Relaxed structures: WSeS

The amount of As in a sheet of WSeS was varied, by putting it in place of one Se atom in cells of 36, 21 and 12 atoms. In each cell the atoms and the in-plane lattice relaxed.

A sheet of WSeS, relaxed in PBE+rVV10L (VASP):
3
Lattice="3.2336 0 0 -1.6168 2.8004 0 0 0 16.2582" pbc="T T F"
S 0 1.867 6.499
W 1.617 0.933 8.04
Se 0 1.867 9.758

As substituting for Se in a sheet of WSeS, 8.33% As, relaxed in PBEsol (GPAW):
36
Lattice="9.6134 5.5503 0 -9.6134 5.5503 0 0 0 16.2582" pbc="T T F"
S -3.209 1.852 6.501
S 0 1.85 6.477
S 3.209 1.852 6.501
S -4.809 4.627 6.509
S -1.606 4.628 6.501
S 1.606 4.628 6.501
S 4.809 4.627 6.509
S -3.204 7.4 6.505
S 0 7.398 6.509
S 3.204 7.4 6.505
S -1.603 10.171 6.501
S 1.603 10.171 6.501
W -1.581 0.937 8.03
W 1.581 0.937 8.03
W -3.203 3.699 8.04
W 0 3.676 8.03
W 3.203 3.699 8.04
W -4.807 6.479 8.045
W -1.606 6.473 8.045
W 1.606 6.473 8.045
W 4.807 6.479 8.045
W -3.201 9.249 8.045
W 3.201 9.249 8.045
W 0 9.252 8.04
Se -3.184 1.848 9.747
Se 3.184 1.848 9.747
Se -8.02 4.644 9.747
Se -1.59 4.609 9.747
Se 1.59 4.609 9.747
Se 8.02 4.644 9.747
As 0 1.85 9.821
Se -4.806 4.625 9.751
Se 4.806 4.625 9.751
Se -3.204 7.4 9.757
Se 0 7.401 9.751
Se 3.204 7.4 9.757

As substituting for Se in a sheet of WSeS, 8.33% As, relaxed in PBE (CP2K):
36
Lattice="9.7497 5.629 0 -9.7497 5.629 0 0 0 16.2582" pbc="T T F"
S -3.254 1.88 6.498
S 0 1.876 6.473
S 3.254 1.88 6.498
S -4.878 4.693 6.505
S -1.63 4.693 6.498
S 1.63 4.693 6.498
S 4.878 4.693 6.505
S -3.25 7.505 6.502
S 0 7.501 6.505
S 3.25 7.505 6.502
S -1.624 10.315 6.498
S 1.624 10.315 6.498
W -1.603 0.951 8.028
W 1.603 0.951 8.028
W 0 3.728 8.028
W -3.251 3.753 8.038
W 3.251 3.753 8.038
W -4.875 6.571 8.042
W -1.628 6.565 8.042
W 1.628 6.565 8.042
W 4.875 6.571 8.042
W -3.246 9.38 8.042
W 0 9.381 8.038
W 3.246 9.38 8.042
Se -3.23 1.875 9.753
As 0 1.876 9.823
Se 3.23 1.875 9.753
Se -8.134 4.709 9.753
Se -4.875 4.691 9.757
Se -1.614 4.674 9.753
Se 1.614 4.674 9.753
Se 4.875 4.691 9.757
Se 8.134 4.709 9.753
Se -3.25 7.505 9.763
Se 0 7.505 9.757
Se 3.25 7.505 9.763

As substituting for Se in a sheet of WSeS, 14.3% As, spin-polarized, relaxed in PBEsol (GPAW):
21
Lattice="1.6053 8.3412 0 -8.0263 -2.7804 0 0 0 16.2582" pbc="T T F"
S -4.815 -0.923 6.51
S -6.42 1.854 6.513
S -3.212 1.855 6.513
S 0 1.854 6.481
S -4.816 4.633 6.513
S -1.609 4.633 6.51
S 0.002 7.412 6.51
W -6.445 -1.837 8.032
W -4.816 0.928 8.041
W -1.579 0.939 8.032
W -6.42 3.707 8.041
W -3.211 3.707 8.041
W -0.003 3.678 8.032
W -1.605 6.488 8.038
Se -4.829 -0.93 9.743
Se -6.431 1.84 9.743
Se -3.194 1.851 9.743
Se -4.822 4.649 9.743
Se -1.595 4.624 9.743
Se 0.004 7.428 9.743
As 0 1.854 9.82

As substituting for Se in a sheet of WSeS, 14.3% As, spin-polarized, relaxed in PBE (CP2K):
21
Lattice="1.6314 8.477 0 -8.157 -2.8257 0 0 0 16.2582" pbc="T T F"
S -4.892 -0.934 6.514
S -6.52 1.882 6.515
S -3.264 1.89 6.515
S 0 1.884 6.489
S -4.899 4.706 6.515
S -1.639 4.708 6.514
S 0.005 7.53 6.514
W -6.544 -1.871 8.029
W -4.89 0.946 8.037
W -1.611 0.951 8.029
W -0.002 3.745 8.029
W -6.524 3.761 8.037
W -3.269 3.769 8.037
W -1.631 6.593 8.032
Se -4.906 -0.944 9.744
Se -6.534 1.869 9.747
Se -3.246 1.884 9.747
Se -4.903 4.724 9.747
Se -1.624 4.701 9.744
Se 0.004 7.546 9.744
As 0 1.884 9.803

As substituting for Se in a sheet of WSeS, 25% As, relaxed in PBEsol (GPAW):
12
Lattice="6.3969 0 0 -3.1984 5.5398 0 0 0 16.2582" pbc="T T F"
S 0 1.847 6.455
S 3.198 1.841 6.506
S -1.594 4.62 6.506
S 1.594 4.62 6.506
W 1.554 0.949 8.035
W 4.843 0.949 8.035
W 0 3.641 8.035
W 3.198 3.693 8.033
Se 3.198 1.846 9.738
Se -1.598 4.617 9.738
Se 1.598 4.617 9.738
As 0 1.847 9.865

As substituting for Se in a sheet of WSeS, 25% As, relaxed in PBE+rVV10L (VASP):
12
Lattice="6.4501 0 0 -3.2251 5.586 0 0 0 16.2582" pbc="T T F"
S 0 1.862 6.446
S 3.225 1.857 6.5
S -1.608 4.657 6.5
S 1.608 4.657 6.5
W 1.565 0.958 8.034
W 4.885 0.958 8.034
W 0 3.669 8.034
W 3.225 3.724 8.032
Se 3.225 1.86 9.746
Se -1.611 4.656 9.746
Se 1.611 4.656 9.746
As 0 1.862 9.874

As substituting for Se in a sheet of WSeS, 25% As, relaxed in LAK (VASP):
12
Lattice="6.5923 0 0 -3.2961 5.7091 0 0 0 16.2582" pbc="T T F"
S 0 1.903 6.496
S 3.296 1.912 6.532
S -1.655 4.753 6.532
S 1.655 4.753 6.532
W 1.619 0.969 8.032
W 4.974 0.969 8.032
W 0 3.772 8.032
W 3.296 3.806 8.039
Se 3.296 1.898 9.725
Se -1.644 4.76 9.725
Se 1.644 4.76 9.725
As 0 1.903 9.789

As substituting for Se in a sheet of WSeS, 25% As, relaxed in PBE (CP2K):
12
Lattice="6.5389 0 0 -3.2695 5.6629 0 0 0 16.2582" pbc="T T F"
S 0 1.888 6.493
S 3.269 1.894 6.523
S -1.64 4.716 6.523
S 1.64 4.716 6.523
W 1.609 0.959 8.027
W 4.93 0.959 8.027
W 0 3.746 8.027
W 3.269 3.775 8.034
Se 3.269 1.883 9.737
Se -1.631 4.721 9.737
Se 1.631 4.721 9.737
As 0 1.888 9.804
